Relaxed structures: PdSeBr

In PdSeBr, every Pd atom was replaced by Ni or Pt. Each began in the structure of PdSeBr, and the atoms and the lattice relaxed within its symmetry.

NiSeBr (C2/m), relaxed in rev-vdW-DF2 (VASP):
{"group": "C2/m", "cell": {"a": 11.133, "b": 3.398, "c": 8.711, "beta": 119.26}, "sites": [["Br", "4i", 0.1875, 0, 0.6389], ["Ni", "4i", 0.2161, 0, 0.1446], ["Se", "4i", 0.0979, 0.5, 0.9477]]}

PtSeBr (C2/m), relaxed in rev-vdW-DF2 (VASP) (doubtful: it relaxed to a cell whose proportions differ from the given one's by over 8%):
{"group": "C2/m", "cell": {"a": 12.624, "b": 3.601, "c": 7.769, "beta": 121.18}, "sites": [["Br", "4i", 0.1588, 0, 0.5969], ["Pt", "4i", 0.2055, 0, 0.1631], ["Se", "4i", 0.0806, 0.5, 0.9461]]}

NiSeBr (C2/m), held on the lattice of PdSeBr, relaxed in r2SCAN+rVV10 (VASP):
{"group": "C2/m", "cell": {"a": 13.379, "b": 3.534, "c": 7.314, "beta": 122.81}, "sites": [["Br", "4i", 0.1726, 0, 0.7226], ["Ni", "4i", 0.1944, 0, 0.2212], ["Se", "4i", 0.0744, 0.5, 0.1956]]}

NiSeBr (C2/m), held on the lattice of PdSeBr, relaxed in rev-vdW-DF2 (VASP):
{"group": "C2/m", "cell": {"a": 13.206, "b": 3.559, "c": 7.331, "beta": 122.66}, "sites": [["Br", "4i", 0.1672, 0, 0.6123], ["Ni", "4i", 0.1999, 0, 0.1742], ["Se", "4i", 0.0809, 0.5, 0.9584]]}
